Crystal record: PrPtPdAl (P63mc)

This crystal was built from LaPtPdIn (P63mc) by replacing La by Pr, then replacing In by Al.

How was it computed?
PBEsol: plane-wave DFT (VASP), gave the structure
r2SCAN+SOC: meta-GGA DFT (VASP), at the PBEsol geometry
PET-OMat-S: machine-learned potential, relaxed for itself

Computing times, on virtual CPUs of a shared Intel Xeon server
Method | k-points | One run
PBEsol (VASP) | 9×9×4 | not given
r2SCAN+SOC (VASP) | 9×9×4 | not given
PET-OMat-S | n/a | under 1 s on 1 CPU
PBEsol+DMFT (w2dynamics) | 10×10×4 | 7.8 min on 8 CPUs
One run is the wall time to compute the 8-atom cell from scratch, at fixed geometry with those k-points, plus any analysis of its bands, orbitals and charges, which differs between methods. DMFT's k-points and times are for primitive cells, which can have fewer atoms, and one run covers its bands and all the iterations of its loop.

PBEsol: Without U the 4f levels lie too near the Fermi level. r2SCAN+SOC: Without U the 4f levels lie too near the Fermi level; the spins' axis needn't be the easy one; such a functional's orbital moments tend to be too small, by 30 to 50% in metallic Fe and Co and several times over in CoO; the orbital moments and any gap depend on which of an open shell's states the run finds, which needn't be the lowest. The spins were started parallel, and another order may lie lower.

Where are the atoms?
{"space_group": "P63mc (No. 186)", "abc_angstrom": [4.34, 4.34, 9.354], "angles": [90, 90, 120], "sites": [["Pd", "2b", 0.3333, 0.6667, 0.3262], ["Al", "2a", 0, 0, 0.2419], ["Pr", "2b", 0.6667, 0.3333, 0.5], ["Pt", "2b", 0.6667, 0.3333, 0.1747]]}

What does the calculation predict?
Formation energy (eV/atom): PBEsol gives −0.939, PET-OMat-S gives −0.997
Spin moment per atom (μB): PBEsol gives 0.56, r2SCAN+SOC gives 0.59
Volume per atom (Å³): PBEsol gives 19.07, PET-OMat-S gives 20.58
Bulk modulus (GPa): PET-OMat-S gives 98

It has no band gap in PBEsol, and the states at the Fermi level are mainly Pr f. Dynamical mean-field theory (PBEsol+DMFT in w2dynamics; U = 5.1 eV and J = 0.7 eV on Pd d; no 4f states) describes the paramagnet at 600 K. Such results depend on U and J. The paramagnet is a Fermi liquid. It has a mass enhancement of 1.0 and no large unscreened d moment.

What is known of its stability?
At 0 K, PET-OMat-S finds no imaginary vibration in a supercell of 32 atoms.